Tetragonal Mg5Cd2O7 from first principles

Mg5Cd2O7 was modelled from Mg5Zn2O7 (I4/mmm; itself made from MgO by substitution) by replacing Zn by Cd.

VASP relaxed the cell in PBE, with PBE PAW potentials (O, Mg, Cd), a 520 eV cutoff, Gaussian smearing of 0.1 eV. A copy was also relaxed with the machine-learned potential SevenNet-0.

Computing times, on virtual CPUs of a shared server
Method | k-points | One run
PBE (VASP) | 10×10×10 | 3 min on 4 CPUs
SevenNet-0 | n/a | under 1 s on 1 CPU
One run is the wall time to compute the 14-atom cell from scratch, at fixed geometry with those k-points, plus any analysis of its bands, orbitals and charges, which differs between methods.

data_Mg5Cd2O7
_symmetry_space_group_name_H-M 'I4/mmm'
_symmetry_Int_Tables_number 139
_cell_length_a 3.157
_cell_length_b 3.157
_cell_length_c 31.03
_cell_angle_alpha 90
_cell_angle_beta 90
_cell_angle_gamma 90
loop_
_atom_site_label
_atom_site_fract_x
_atom_site_fract_y
_atom_site_fract_z
O1 0 0 0.5
O2 0 0 0.0659
O3 0 0 0.3584
O4 0 0 0.2176
Mg1 0 0 0.4327
Mg2 0 0 0
Mg3 0 0 0.2844
Cd1 0 0 0.1417

Mg has 6 O at 2.05 to 2.30 Å; Cd has 6 O at 2.23 to 2.35 Å.

Property | Method and value
Band gap (eV) | PBE gives 1.19
Formation energy (eV/atom) | PBE gives −2.134, SevenNet-0 gives −2.153
Volume per atom (Å³) | PBE gives 11.05, SevenNet-0 gives 11.07
Bulk modulus (GPa) | SevenNet-0 gives 154
Harmonic-mean electron mass (m_e) | PBE gives 0.264
Harmonic-mean hole mass (m_e) | PBE gives 0.69

In PBE the gap is indirect; the valence edge is mainly O p; the conduction edge is mainly Cd s and O s.

At 0 K, SevenNet-0 finds it unstable, with imaginary vibration in a supercell of 56 atoms (down to 105i cm⁻¹).